Computed properties of GePtF6 (R-3m)

This crystal was built from PbPtF6 (R-3m) by replacing Pb by Ge.

The geometry is from PBEsol (VASP, 520 eV cutoff) under symmetry constraints. Single-point runs followed with the hybrid PBE0@PBE (GPAW). Values from the machine-learned potential SevenNet-0 follow a separate relaxation.

Computing times, on virtual CPUs of a shared server
Method | k-points | One run
PBEsol (VASP) | 5×5×5 | not given
GLLB-SC (GPAW) | 5×5×5 | 52 s on 2 CPUs
PBE0@PBE (GPAW) | 3×3×3 | 76 s on 2 CPUs
SevenNet-0 | n/a | under 1 s on 1 CPU
One run is the wall time to compute the 8-atom cell from scratch, at fixed geometry with those k-points, plus any analysis of its bands, orbitals and charges, which differs between methods.

The cell's proportions changed by 38% as it relaxed. A machine-learned potential finds that this structure, once disturbed, distorts and gains at least 55 meV per atom. Relaxed with PBEsol (Quantum ESPRESSO) in place of PBEsol (VASP), this cell has proportions that differ by 3%, so its geometry is uncertain. The PBE0@PBE k-mesh misses a band edge, which was reached by a step of 0.09 eV along the PBEsol bands. Spin-orbit coupling is left out of the properties listed below, though the crystal holds Pt.

Method | Band gap (eV) | Formation energy (eV/atom) | Volume per atom (Å³) | Harmonic-mean electron mass (m_e)
PBEsol | 1.65 | −1.514 | 16.54 | 1.078
PBE0@PBE | 4.29 | n/a | n/a | n/a
SevenNet-0 | n/a | −1.424 | 17.43 | n/a

In PBEsol the gap is indirect; the valence edge is mainly F p and Pt d; the conduction edge is mainly Pt d and F p. In Quantum ESPRESSO, PBEsol gives a volume per atom of 17.25 Å³. GLLB-SC in the program GPAW disagrees on the harmonic-mean electron mass, giving 1.734 m_e.

At 0 K, PBEsol finds it unstable, with imaginary vibration at the zone centre (down to 49i cm⁻¹).

The crystal is trigonal (R-3m). Its primitive cell in POSCAR format:
GePtF6
1.0
4.3421 2.5069 2.0265
-4.3421 2.5069 2.0265
0 -5.0138 2.0265
F Pt Ge
6 1 1
Direct
0.6922 0.6922 0.987
0.6922 0.987 0.6922
0.3078 0.013 0.3078
0.3078 0.3078 0.013
0.013 0.3078 0.3078
0.987 0.6922 0.6922
0 0 0
0.5 0.5 0.5